Relaxed structures: CdCrMnO4

Shear strain was applied to CdCrMnO4 between [100] and [010]. The strain is the decrease of the right angle between them, in hundredths of a radian. Indices refer to the conventional cell of the ordered crystal (C2/c). On the tetragonal axes of the simpler crystal in which Cr and Mn aren't told apart, [010] is of the type <110> and [100] is of the type <001>. Only the atoms relaxed in the strained cells.

CdCrMnO4 (C2/c), +1.8% shear strain between [100] and [010], spin-polarized, relaxed in PBEsol (VASP):
{"group": "P-1", "cell": {"a": 5.885, "b": 5.992, "c": 6.02, "alpha": 117.49, "beta": 116.93, "gamma": 91.94}, "sites": [["Cd", "2i", 0.1172, 0.8874, 0.2552], ["Cr", "1e", 0.5, 0.5, 0], ["Cr", "1h", 0.5, 0.5, 0.5], ["Mn", "1d", 0.5, 0, 0], ["Mn", "1g", 0, 0.5, 0.5], ["O", "2i", 0.2557, 0.7156, 0.5156], ["O", "2i", 0.2685, 0.3114, 0.5622], ["O", "2i", 0.2862, 0.7462, 0.9874], ["O", "2i", 0.3097, 0.2692, 0.0617]]}

CdCrMnO4 (C2/c), +3.6% shear strain between [100] and [010], spin-polarized, relaxed in PBEsol (VASP):
{"group": "P-1", "cell": {"a": 5.832, "b": 6.021, "c": 6.045, "alpha": 117.78, "beta": 91.94, "gamma": 116.64}, "sites": [["Cd", "2i", 0.1196, 0.2605, 0.8897], ["Cr", "1f", 0.5, 0, 0.5], ["Cr", "1h", 0.5, 0.5, 0.5], ["Mn", "1d", 0.5, 0, 0], ["Mn", "1g", 0, 0.5, 0.5], ["O", "2i", 0.2568, 0.5174, 0.7166], ["O", "2i", 0.2682, 0.5624, 0.3122], ["O", "2i", 0.287, 0.9889, 0.7471], ["O", "2i", 0.3086, 0.0616, 0.2698]]}

CdCrMnO4 (C2/c), +5.4% shear strain between [100] and [010], spin-polarized, relaxed in PBEsol (VASP):
{"group": "P-1", "cell": {"a": 5.778, "b": 6.021, "c": 6.099, "alpha": 118.06, "beta": 91.94, "gamma": 116.36}, "sites": [["Cd", "2i", 0.1219, 0.2657, 0.8919], ["Cr", "1f", 0.5, 0, 0.5], ["Cr", "1h", 0.5, 0.5, 0.5], ["Mn", "1d", 0.5, 0, 0], ["Mn", "1g", 0, 0.5, 0.5], ["O", "2i", 0.2581, 0.5194, 0.7178], ["O", "2i", 0.268, 0.5627, 0.3129], ["O", "2i", 0.2878, 0.9903, 0.748], ["O", "2i", 0.3074, 0.0615, 0.2706]]}
